Relaxed structures: BaMg2P2

In BaMg2P2, one Mg atom in 12 was replaced by Cu or Ag. All runs used one cell of 30 atoms, in which the atoms and the lattice relaxed.

Cu substituting for Mg in BaMg2P2 (P-3m1), 1 in 12, relaxed in r2SCAN (VASP):
{"group": "P31m", "cell": {"a": 7.498, "c": 15.203}, "sites": [["Ba", "3c", 0, 0.331, 0.9978], ["Ba", "3c", 0, 0.3338, 0.5012], ["Cu", "1a", 0, 0, 0.814], ["Mg", "1a", 0, 0, 0.3113], ["Mg", "2b", "1/3", "2/3", 0.3109], ["Mg", "2b", "1/3", "2/3", 0.8105], ["Mg", "3c", 0, 0.6663, 0.1881], ["Mg", "3c", 0, 0.6753, 0.691], ["P", "1a", 0, 0, 0.1389], ["P", "1a", 0, 0, 0.6396], ["P", "2b", "1/3", "2/3", 0.1382], ["P", "2b", "1/3", "2/3", 0.6403], ["P", "3c", 0, 0.6665, 0.3609], ["P", "3c", 0, 0.6801, 0.8598]]}

Cu substituting for Mg in BaMg2P2 (P-3m1), 1 in 12, relaxed in PBEsol (VASP):
{"group": "P31m", "cell": {"a": 7.458, "c": 14.999}, "sites": [["Ba", "3c", 0, 0.3318, 0.9973], ["Ba", "3c", 0, 0.3336, 0.5015], ["Cu", "1a", 0, 0, 0.8139], ["Mg", "1a", 0, 0, 0.312], ["Mg", "2b", "1/3", "2/3", 0.3117], ["Mg", "2b", "1/3", "2/3", 0.8118], ["Mg", "3c", 0, 0.6664, 0.1873], ["Mg", "3c", 0, 0.675, 0.6904], ["P", "1a", 0, 0, 0.1366], ["P", "1a", 0, 0, 0.6383], ["P", "2b", "1/3", "2/3", 0.136], ["P", "2b", "1/3", "2/3", 0.6384], ["P", "3c", 0, 0.6665, 0.3631], ["P", "3c", 0, 0.6831, 0.8615]]}

Ag substituting for Mg in BaMg2P2 (P-3m1), 1 in 12, relaxed in r2SCAN (VASP):
{"group": "P31m", "cell": {"a": 7.539, "c": 15.211}, "sites": [["Ag", "1a", 0, 0, 0.8161], ["Ba", "3c", 0, 0.3288, 0.998], ["Ba", "3c", 0, 0.335, 0.5006], ["Mg", "1a", 0, 0, 0.3116], ["Mg", "2b", "1/3", "2/3", 0.3106], ["Mg", "2b", "1/3", "2/3", 0.8106], ["Mg", "3c", 0, 0.6659, 0.1881], ["Mg", "3c", 0, 0.6752, 0.6909], ["P", "1a", 0, 0, 0.1396], ["P", "1a", 0, 0, 0.6334], ["P", "2b", "1/3", "2/3", 0.1381], ["P", "2b", "1/3", "2/3", 0.6402], ["P", "3c", 0, 0.6631, 0.862], ["P", "3c", 0, 0.6665, 0.3605]]}

Ag substituting for Mg in BaMg2P2 (P-3m1), 1 in 12, relaxed in PBEsol (VASP):
{"group": "P31m", "cell": {"a": 7.495, "c": 15.004}, "sites": [["Ag", "1a", 0, 0, 0.815], ["Ba", "3c", 0, 0.3294, 0.9976], ["Ba", "3c", 0, 0.335, 0.5009], ["Mg", "1a", 0, 0, 0.3124], ["Mg", "2b", "1/3", "2/3", 0.3115], ["Mg", "2b", "1/3", "2/3", 0.8118], ["Mg", "3c", 0, 0.666, 0.1873], ["Mg", "3c", 0, 0.6753, 0.6904], ["P", "1a", 0, 0, 0.1374], ["P", "1a", 0, 0, 0.632], ["P", "2b", "1/3", "2/3", 0.136], ["P", "2b", "1/3", "2/3", 0.6384], ["P", "3c", 0, 0.6665, 0.3627], ["P", "3c", 0, 0.6667, 0.8638]]}
